Crystal record: LaAgSeSO8 (P3m1)

LaAgSeSO8 was derived from LaAgS2O8 (P-3m1) by replacing 50% of the S by Se in an ordered pattern.

r2SCAN: meta-GGA DFT (VASP), gave the structure
HSE06: hybrid DFT (VASP), relaxed for itself
PBEsol: plane-wave DFT (VASP), relaxed for itself

Computing times, on virtual CPUs of a shared AMD EPYC server
Method | k-points | One run
r2SCAN (VASP) | 6×6×4 | not given
PBEsol (VASP) | 6×6×4 | not given
SCAN (GPAW) | 6×6×4 | 10 min on 4 CPUs
SCAN+rVV10 (VASP) | 6×6×4 | not given
HSE06 (VASP) | 3×3×2 | not given
ωB97X (VASP) | 3×3×2 | not given
One run is the wall time to compute the 12-atom cell from scratch, at fixed geometry with those k-points, plus any analysis of its bands, orbitals and charges, which differs between methods. Semilocal runs correct the energies, forces and stresses of HSE06 (VASP) for a coarse k-mesh, and a single run's time leaves them out.

A machine-learned potential finds that this structure, once disturbed, distorts and gains at least 15 meV per atom. The formation energy's elemental references include the S8 molecule. Optical values are for the mean permittivity over polarisations, from direct transitions, broadened by 0.1 eV or more, and lack excitons, local fields and phonons. They have a k-mesh of their own, which can leave them a few per cent off. For HSE06 they come from its own bands, often on a coarser mesh. The onset of absorption is not the band gap. In tests on known crystals, it was typically 23% too low in PBEsol and 8% too low in r2SCAN, but 9% too high with the hybrid HSE06. They have a k-mesh of their own (10×10×6), which can leave them a few per cent off. In tests on transparent crystals, the index at 589 nm was typically 11% too high in PBEsol and 6% too high in r2SCAN, and 3 or 4% off with the hybrid HSE06. The HSE06 k-mesh is coarse, which can put its gap about 0.05 eV off.

The crystal is trigonal, P3m1 (No. 156), with a = 5.356 Å, c = 7.615 Å. Its sites are O 1b (1/3, 2/3, 0.525), 1c (2/3, 1/3, 0.496), 3d (0.1640, 0.3279, 0.241), 3d (0.3645, 0.1822, 0.753); Se 1b (1/3, 2/3, 0.306); S 1c (2/3, 1/3, 0.692); Ag 1a (0, 0, 0.993); La 1a (0, 0, 0.506).

Band gap (eV): r2SCAN gives 3.07, HSE06 gives 4.86, PBEsol gives 2.33
Formation energy (eV/atom): r2SCAN gives −1.656, HSE06 gives −1.614, PBEsol gives −1.555
Volume per atom (Å³): r2SCAN gives 15.76, HSE06 gives 16.02, PBEsol gives 15.50
Onset of strong absorption (10 per μm), in eV: HSE06 gives 6.76
Reflectance at 589 nm (%): r2SCAN gives 8.2, HSE06 gives 6.1, PBEsol gives 10.6

In r2SCAN the gap is indirect; the valence edge is mainly Ag d. ωB97X typically makes a semiconductor's gap 4.2 eV too wide. The hybrid ωB97X in the program VASP disagrees on the band gap, giving 9.62 eV.

At 0 K, the machine-learned potential SevenNet-0 finds it unstable, with imaginary vibration at the zone centre (down to 82i cm⁻¹).